Relaxed structures: Sr2MnGe2O7

One point defect at a time was put into Sr2MnGe2O7: O vacancy (site 1 of 3); O vacancy (site 3 of 3); Ge-on-Sr antisite. The perfect cell has 48 atoms. Its lattice was held, and the atoms relaxed.

Sr2MnGe2O7 (P-421m), spin-polarized, relaxed in HSE06:
{"group": "P-42_1m", "cell": {"a": 8.296, "c": 5.337}, "sites": [["Ge", "4e", 0.1407, 0.6407, 0.9435], ["Mn", "2a", 0, 0, 0], ["O", "2c", 0, 0.5, 0.8129], ["O", "4e", 0.1388, 0.6388, 0.2656], ["O", "8f", 0.0814, 0.8159, 0.786], ["Sr", "4e", 0.1669, 0.3331, 0.4937]]}

A neutral O vacancy (site 1 of 3) in Sr2MnGe2O7 (P-421m), 48-atom cell, spin-polarized, relaxed in HSE06:
{"group": "Imm2", "cell": {"a": 11.732, "b": 11.732, "c": 10.674}, "sites": [["Ge", "4c", 0.1087, 0.5, 0.2252], ["Ge", "4c", 0.1413, 0.5, 0.723], ["Ge", "4d", 0, 0.1396, 0.7755], ["Ge", "4d", 0, 0.1397, 0.281], ["Mn", "8e", 0.2443, 0.2553, 0.2456], ["O", "2a", 0, 0, 0.3485], ["O", "2a", 0, 0, 0.8434], ["O", "2b", 0, 0.5, 0.6582], ["O", "4c", 0.1368, 0.5, 0.3854], ["O", "4c", 0.1377, 0.5, 0.8841], ["O", "4d", 0, 0.1365, 0.6148], ["O", "4d", 0, 0.1374, 0.1195], ["O", "8e", 0.1181, 0.1977, 0.3589], ["O", "8e", 0.1189, 0.1973, 0.8516], ["O", "8e", 0.171, 0.3834, 0.1433], ["O", "8e", 0.1997, 0.3819, 0.6455], ["Sr", "4c", 0.1694, 0, 0.0011], ["Sr", "4c", 0.1745, 0, 0.5057], ["Sr", "4d", 0, 0.3273, 0.9937], ["Sr", "4d", 0, 0.3336, 0.4983]]}

A neutral O vacancy (site 1 of 3) in Sr2MnGe2O7 (P-421m), 48-atom cell, spin-polarized, relaxed in PBEsol:
{"group": "Imm2", "cell": {"a": 11.651, "b": 11.651, "c": 10.6}, "sites": [["Ge", "4c", 0.109, 0.5, 0.2267], ["Ge", "4c", 0.1423, 0.5, 0.7252], ["Ge", "4d", 0, 0.1407, 0.2789], ["Ge", "4d", 0, 0.1408, 0.774], ["Mn", "8e", 0.2446, 0.2562, 0.2445], ["O", "2a", 0, 0, 0.3502], ["O", "2a", 0, 0, 0.8449], ["O", "2b", 0, 0.5, 0.657], ["O", "4c", 0.1366, 0.5, 0.8884], ["O", "4c", 0.1367, 0.5, 0.3893], ["O", "4d", 0, 0.1356, 0.611], ["O", "4d", 0, 0.1363, 0.1152], ["O", "8e", 0.1196, 0.1993, 0.3591], ["O", "8e", 0.1201, 0.1993, 0.8524], ["O", "8e", 0.1721, 0.3822, 0.1424], ["O", "8e", 0.2011, 0.3805, 0.6452], ["Sr", "4c", 0.1682, 0, 0.0017], ["Sr", "4c", 0.1732, 0, 0.5069], ["Sr", "4d", 0, 0.329, 0.9933], ["Sr", "4d", 0, 0.3344, 0.4982]]}

A neutral O vacancy (site 1 of 3) in Sr2MnGe2O7 (P-421m), 48-atom cell, spin-polarized, relaxed in r2SCAN:
{"group": "Imm2", "cell": {"a": 11.714, "b": 11.714, "c": 10.636}, "sites": [["Ge", "4c", 0.1087, 0.5, 0.2257], ["Ge", "4c", 0.1416, 0.5, 0.7239], ["Ge", "4d", 0, 0.1399, 0.2801], ["Ge", "4d", 0, 0.14, 0.775], ["Mn", "8e", 0.2445, 0.2557, 0.245], ["O", "2a", 0, 0, 0.3486], ["O", "2a", 0, 0, 0.8433], ["O", "2b", 0, 0.5, 0.6584], ["O", "4c", 0.1367, 0.5, 0.3869], ["O", "4c", 0.1368, 0.5, 0.8859], ["O", "4d", 0, 0.1359, 0.6133], ["O", "4d", 0, 0.1368, 0.1177], ["O", "8e", 0.1187, 0.1978, 0.3589], ["O", "8e", 0.1193, 0.1976, 0.852], ["O", "8e", 0.1714, 0.3831, 0.1431], ["O", "8e", 0.1996, 0.3813, 0.6455], ["Sr", "4c", 0.1683, 0, 0.0014], ["Sr", "4c", 0.1733, 0, 0.5065], ["Sr", "4d", 0, 0.329, 0.9931], ["Sr", "4d", 0, 0.3342, 0.4985]]}

A neutral O vacancy (site 3 of 3) in Sr2MnGe2O7 (P-421m), 48-atom cell, spin-polarized, relaxed in HSE06:
47
Lattice="0 -8.2959 -5.3368 -8.2959 0 -5.3368 8.2959 0 -5.3368" pbc="T T T"
O 1.169 -5.319 -12.084
O -3.331 -5.767 -11.823
O 4.018 -8.243 -11.629
Ge -2.66 -7.195 -10.926
Ge 5.29 -7.173 -10.938
Mn -8.28 -8.287 -10.66
Mn -0.151 -8.204 -10.737
Mn 4.144 -4.145 -10.651
Ge 1.191 -5.357 -10.363
Ge -1.137 -3.011 -10.398
O -0.01 -4.207 -9.678
O 0.727 -6.836 -9.55
O -5.668 -4.821 -9.586
O -2.625 -3.499 -9.621
O -7.729 -6.679 -9.537
O 2.631 -4.844 -9.508
O -0.64 -1.565 -9.545
O 5.321 -7.206 -9.216
O -3.102 -7.077 -9.216
O 3.02 -1.131 -9.231
Sr -5.474 -6.858 -8.115
Sr -2.906 -1.538 -8.129
Sr 2.85 -6.922 -7.972
Sr -1.414 -5.585 -7.968
Sr 6.877 -5.378 -8.034
Sr 1.36 -2.778 -7.983
Sr -6.915 -2.707 -7.922
O 1.117 -5.274 -6.772
O -1.251 -2.99 -6.77
O 7.214 -2.99 -6.783
O -1.589 -7.741 -6.463
O 3.455 -2.612 -6.473
O -3.413 -5.676 -6.409
O -4.864 -2.623 -6.444
O 1.387 -0.767 -6.396
O -6.655 -0.525 -6.441
O -3.926 -0.081 -6.305
Ge 2.9 -1.185 -5.618
Ge -5.215 -1.108 -5.616
Mn 4.168 -4.239 -5.444
Ge 1.14 -5.258 -5.052
Ge -1.208 -2.923 -5.054
O 0.052 -4.002 -4.366
O -0.812 -1.424 -4.25
O -2.605 -3.504 -4.159
O 2.99 -1.198 -3.897
Sr -2.824 -1.325 -2.691

A neutral O vacancy (site 3 of 3) in Sr2MnGe2O7 (P-421m), 48-atom cell, spin-polarized, relaxed in PBEsol:
47
Lattice="0 -8.2387 -5.2999 -8.2387 0 -5.2999 8.2387 0 -5.2999" pbc="T T T"
O 1.168 -5.255 -12.052
O -3.27 -5.714 -11.737
O 3.955 -8.161 -11.554
Ge -2.598 -7.15 -10.816
Ge 5.258 -7.127 -10.83
Mn -0.18 -8.129 -10.691
Mn 4.12 -4.111 -10.562
Mn 0.018 0 -10.575
Ge 1.195 -5.334 -10.32
Ge -1.144 -2.994 -10.349
O -0.035 -4.214 -9.604
O -2.651 -3.464 -9.569
O 0.758 -6.842 -9.508
O -7.695 -6.64 -9.467
O -5.589 -4.804 -9.547
O -0.619 -1.554 -9.465
O 2.626 -4.805 -9.428
O 5.284 -7.18 -9.097
O -3.079 -7.049 -9.102
O 2.991 -1.105 -9.116
Sr -5.442 -6.817 -8.077
Sr -2.878 -1.517 -8.074
Sr 6.86 -5.343 -7.985
Sr 2.846 -6.886 -7.916
Sr -1.393 -5.555 -7.893
Sr 1.324 -2.768 -7.934
Sr -6.873 -2.684 -7.846
O 1.082 -5.245 -6.779
O -1.229 -2.985 -6.768
O 7.175 -2.966 -6.781
O -1.57 -7.727 -6.415
O -4.834 -2.623 -6.391
O 3.41 -2.601 -6.434
O -6.62 -0.5 -6.399
O -3.355 -5.607 -6.341
O 1.319 -0.771 -6.35
O -3.88 -0.078 -6.264
Ge 2.847 -1.173 -5.553
Ge -5.179 -1.097 -5.55
Mn 4.142 -4.212 -5.466
Ge 1.14 -5.224 -5.049
Ge -1.202 -2.884 -5.042
O 0.077 -3.946 -4.327
O -0.817 -1.367 -4.227
O -2.595 -3.472 -4.115
O 2.962 -1.171 -3.822
Sr -2.817 -1.308 -2.662

A neutral O vacancy (site 3 of 3) in Sr2MnGe2O7 (P-421m), 48-atom cell, spin-polarized, relaxed in r2SCAN:
47
Lattice="0 -8.2831 -5.3179 -8.2831 0 -5.3179 8.2831 0 -5.3179" pbc="T T T"
Mn 0.019 -8.281 -15.936
O 1.161 -5.299 -12.062
O -3.325 -5.763 -11.775
O 4.014 -8.226 -11.584
Ge -2.644 -7.192 -10.874
Ge 5.291 -7.161 -10.887
Mn -0.171 -8.178 -10.724
Mn 4.139 -4.136 -10.609
Ge -1.146 -3.011 -10.37
Ge 1.192 -5.353 -10.337
O -5.654 -4.807 -9.551
O -0.012 -4.205 -9.648
O -2.632 -3.51 -9.586
O 0.724 -6.838 -9.525
O -7.718 -6.676 -9.499
O 2.629 -4.837 -9.47
O -0.645 -1.563 -9.508
O 5.32 -7.203 -9.162
O -3.099 -7.087 -9.163
O 3.008 -1.13 -9.177
Sr -5.477 -6.861 -8.081
Sr -2.9 -1.528 -8.101
Sr 6.882 -5.378 -8.005
Sr 1.343 -2.777 -7.955
Sr 2.852 -6.922 -7.942
Sr -1.401 -5.575 -7.94
Sr -6.915 -2.703 -7.897
O 1.109 -5.27 -6.767
O -1.227 -2.985 -6.766
O 7.195 -2.986 -6.777
O -1.577 -7.738 -6.441
O -3.399 -5.659 -6.378
O -4.856 -2.625 -6.423
O 3.434 -2.606 -6.442
O 1.377 -0.734 -6.383
O -6.646 -0.519 -6.419
O -3.916 -0.085 -6.276
Ge 2.884 -1.171 -5.587
Ge -5.208 -1.111 -5.585
Mn 4.157 -4.235 -5.444
Ge 1.142 -5.255 -5.043
Ge -1.199 -2.909 -5.046
O 0.05 -4.002 -4.353
O -0.776 -1.413 -4.234
O -2.604 -3.478 -4.147
O 2.98 -1.172 -3.863
Sr -2.821 -1.317 -2.679

A neutral Ge-on-Sr antisite in Sr2MnGe2O7 (P-421m), 48-atom cell, spin-polarized, relaxed in HSE06:
48
Lattice="0 -8.2959 -5.3368 -8.2959 0 -5.3368 8.2959 0 -5.3368" pbc="T T T"
Sr -1.394 -5.561 -13.311
O 1.204 -5.352 -12.043
O -3.391 -5.657 -11.781
O -1.416 -7.495 -11.664
Ge 5.394 -7.174 -10.996
Ge -2.979 -7.128 -10.949
Mn 0.054 -8.267 -10.556
Mn 4.119 -4.202 -10.556
Ge -1.19 -2.958 -10.418
Ge 1.136 -5.284 -10.349
O -0.022 -4.126 -9.693
O -7.571 -6.807 -9.596
O -5.637 -4.873 -9.596
O -2.632 -3.464 -9.573
O -0.683 -1.516 -9.573
O 5.635 -7.252 -9.31
O 0.738 -6.697 -9.338
O 2.549 -4.886 -9.338
O -3.061 -7.104 -9.22
O 2.956 -1.086 -9.22
Sr -2.863 -1.285 -8.163
Sr -5.484 -6.96 -8.044
Ge 2.26 -6.407 -8.008
Sr -1.604 -5.403 -8.013
Sr -6.883 -2.754 -7.974
Sr 1.255 -2.544 -8.013
O 1.154 -5.302 -6.836
O -1.156 -2.992 -6.796
O 7.139 -2.991 -6.794
O -1.487 -7.545 -6.624
O 3.397 -2.661 -6.624
O -3.561 -5.725 -6.397
O -6.787 -0.756 -6.444
O 1.577 -0.587 -6.397
O -4.949 -2.732 -6.327
O 4.255 -0.108 -6.296
O -3.956 -0.192 -6.221
Ge 3.026 -1.246 -5.66
Ge -5.316 -1.169 -5.612
Mn -0.03 -8.288 -5.421
Mn 4.14 -4.118 -5.421
Ge 1.205 -5.353 -5.067
Ge -1.154 -2.994 -5.077
O 0.031 -4.179 -4.427
O -2.588 -3.501 -4.213
O -0.647 -1.56 -4.213
O 3.104 -1.487 -3.973
Sr -2.773 -1.375 -2.776

A neutral Ge-on-Sr antisite in Sr2MnGe2O7 (P-421m), 48-atom cell, spin-polarized, relaxed in PBEsol:
48
Lattice="0 -8.2387 -5.2999 -8.2387 0 -5.2999 8.2387 0 -5.2999" pbc="T T T"
O 1.209 -5.328 -11.997
O -3.534 -5.675 -11.758
O -1.353 -7.277 -11.521
Ge 5.371 -7.116 -10.901
Ge -2.974 -7.073 -10.85
Mn 0.049 -8.2 -10.493
Mn 4.081 -4.168 -10.493
Ge -1.156 -2.963 -10.387
Ge 1.172 -5.291 -10.288
O 0.004 -4.124 -9.613
O -7.554 -6.761 -9.505
O -5.597 -4.805 -9.505
O -2.612 -3.476 -9.537
O -0.644 -1.507 -9.537
O 0.762 -6.709 -9.259
O 2.589 -4.881 -9.259
O 5.603 -7.225 -9.204
O -3.09 -7.026 -9.112
O 2.907 -1.029 -9.112
Sr -2.81 -1.31 -8.156
Sr -5.464 -6.894 -7.984
Sr -1.539 -5.394 -7.964
Sr 1.275 -2.58 -7.964
Ge 2.305 -6.424 -7.909
Sr 6.831 -5.477 -7.922
O 1.131 -5.25 -6.809
O -1.164 -2.956 -6.801
O 7.124 -3.005 -6.812
O -1.471 -7.551 -6.599
O 3.431 -2.648 -6.599
O -6.683 -0.586 -6.459
O -3.472 -5.634 -6.353
O 1.515 -0.648 -6.353
O 4.172 -0.052 -6.266
O -5.081 -2.767 -6.221
O -3.772 -0.347 -6.117
Ge 2.997 -1.251 -5.601
Ge -5.285 -1.145 -5.55
Mn -0.011 -8.222 -5.398
Mn 4.103 -4.109 -5.398
Ge -1.18 -2.939 -5.07
Ge 1.186 -5.306 -5.032
O 0.004 -4.124 -4.38
O -2.617 -3.446 -4.178
O -0.673 -1.502 -4.178
O 3.106 -1.484 -3.904
Sr -2.787 -1.332 -2.761
Sr 1.358 -2.711 -2.623

A neutral Ge-on-Sr antisite in Sr2MnGe2O7 (P-421m), 48-atom cell, spin-polarized, relaxed in r2SCAN:
48
Lattice="0 -8.2831 -5.3179 -8.2831 0 -5.3179 8.2831 0 -5.3179" pbc="T T T"
Sr -1.373 -5.544 -13.265
O 1.193 -5.335 -12.024
O -3.361 -5.628 -11.729
O -1.421 -7.517 -11.639
Ge 5.382 -7.155 -10.947
Ge -2.972 -7.114 -10.906
Mn 0.05 -8.257 -10.518
Mn 4.115 -4.192 -10.518
Ge -1.194 -2.947 -10.388
Ge 1.136 -5.278 -10.324
O -0.023 -4.119 -9.662
O -7.558 -6.806 -9.559
O -5.618 -4.867 -9.559
O -2.634 -3.458 -9.531
O -0.684 -1.507 -9.531
O 5.618 -7.232 -9.258
O 0.734 -6.693 -9.305
O 2.551 -4.876 -9.305
O -3.048 -7.108 -9.173
O 2.967 -1.093 -9.173
Sr -2.857 -1.284 -8.113
Sr -5.469 -6.956 -8.009
Ge 2.261 -6.403 -7.982
Sr -1.587 -5.391 -7.985
Sr 1.25 -2.554 -7.985
Sr -6.881 -2.769 -7.947
O 1.143 -5.285 -6.83
O -1.156 -2.986 -6.786
O 7.132 -2.991 -6.787
O -1.484 -7.528 -6.602
O 3.386 -2.658 -6.602
O -3.571 -5.711 -6.383
O -6.796 -0.781 -6.411
O 1.569 -0.57 -6.383
O -4.907 -2.721 -6.321
O 4.25 -0.109 -6.269
O -3.983 -0.159 -6.211
Ge -5.311 -1.169 -5.588
Ge 3.013 -1.241 -5.629
Mn -0.039 -8.276 -5.405
Mn 4.135 -4.102 -5.405
Ge 1.211 -5.352 -5.056
Ge -1.152 -2.99 -5.064
O 0.035 -4.176 -4.415
O -2.583 -3.506 -4.19
O -0.636 -1.559 -4.19
O 3.09 -1.476 -3.94
Sr -2.774 -1.368 -2.765
